Relaxed structures: USb2

One point defect at a time was put into USb2: U vacancy; Sb interstitial; U interstitial. The perfect cell has 24 atoms. In each cell the atoms and the lattice relaxed.

A neutral Sb interstitial in USb2 (P4/nmm), 24-atom cell, spin-polarized, relaxed in PBEsol (doubtful: the cell, or its vacuum, may be too small for this result):
{"group": "P-1", "cell": {"a": 6.007, "b": 6.007, "c": 18.695, "alpha": 89.73, "beta": 80.77, "gamma": 88.35}, "sites": [["Sb", "1g", 0, 0.5, 0.5], ["Sb", "2i", 0.0342, 0.2493, 0.933], ["Sb", "2i", 0.1343, 0.9999, 0.2316], ["Sb", "2i", 0.1357, 0.4999, 0.2288], ["Sb", "2i", 0.2172, 0.77, 0.6045], ["Sb", "2i", 0.3223, 0.7695, 0.3954], ["Sb", "2i", 0.3657, 0.0001, 0.7685], ["Sb", "2i", 0.3657, 0.5001, 0.7684], ["Sb", "2i", 0.4672, 0.2492, 0.067], ["U", "2i", 0.05, 0.7497, 0.8996], ["U", "2i", 0.1644, 0.266, 0.6391], ["U", "2i", 0.304, 0.2655, 0.3609], ["U", "2i", 0.4496, 0.7496, 0.1004]]}

A neutral U interstitial in USb2 (P4/nmm), 24-atom cell, spin-polarized, relaxed in PBEsol:
{"group": "I-42m", "cell": {"a": 6.088, "c": 33.918}, "sites": [["Sb", "4e", 0, 0, 0.1268], ["Sb", "4e", 0, 0, 0.3738], ["Sb", "8h", 0, 0.5, 0.1248], ["Sb", "8i", 0.2018, 0.2018, 0.461], ["Sb", "8i", 0.2483, 0.2483, 0.7133], ["U", "2a", 0, 0, 0], ["U", "8i", 0.2087, 0.2087, 0.0518], ["U", "8i", 0.2489, 0.2489, 0.804]]}
